Relaxed structures: HfTiS4

Biaxial strain was applied to HfTiS4 in the (001) plane. Positive strain is tensile. Indices refer to the conventional cell of the ordered crystal (Cmmm). On the tetragonal axes of the simpler crystal in which Ti and Hf aren't told apart, (001) is of the type {001}. The atoms and the rest of the lattice relaxed, so that the only stress is the imposed one.

HfTiS4 (Cmmm), +1.5% biaxial strain in the (001) plane, relaxed in PBE (GPAW):
{"group": "Cmmm", "cell": {"a": 8.572, "b": 8.647, "c": 3.53}, "sites": [["Hf", "2c", 0, 0.5, 0.5], ["S", "4h", 0.1908, 0, 0.5], ["S", "4i", 0, 0.296, 0], ["Ti", "2a", 0, 0, 0]]}

HfTiS4 (Cmmm), +3% biaxial strain in the (001) plane, relaxed in PBE (GPAW):
{"group": "Cmmm", "cell": {"a": 8.698, "b": 8.775, "c": 3.498}, "sites": [["Hf", "2c", 0, 0.5, 0.5], ["S", "4h", 0.1902, 0, 0.5], ["S", "4i", 0, 0.2971, 0], ["Ti", "2a", 0, 0, 0]]}

HfTiS4 (Cmmm), +4.5% biaxial strain in the (001) plane, relaxed in PBE (GPAW):
{"group": "Cmmm", "cell": {"a": 8.825, "b": 8.903, "c": 3.469}, "sites": [["Hf", "2c", 0, 0.5, 0.5], ["S", "4h", 0.1893, 0, 0.5], ["S", "4i", 0, 0.2984, 0], ["Ti", "2a", 0, 0, 0]]}

HfTiS4 (Cmmm), +4.5% biaxial strain in the (001) plane, other dimensions held, relaxed in PBE (GPAW):
{"group": "Cmmm", "cell": {"a": 8.825, "b": 8.903, "c": 3.57}, "sites": [["Hf", "2c", 0, 0.5, 0.5], ["S", "4h", 0.1871, 0, 0.5], ["S", "4i", 0, 0.301, 0], ["Ti", "2a", 0, 0, 0]]}
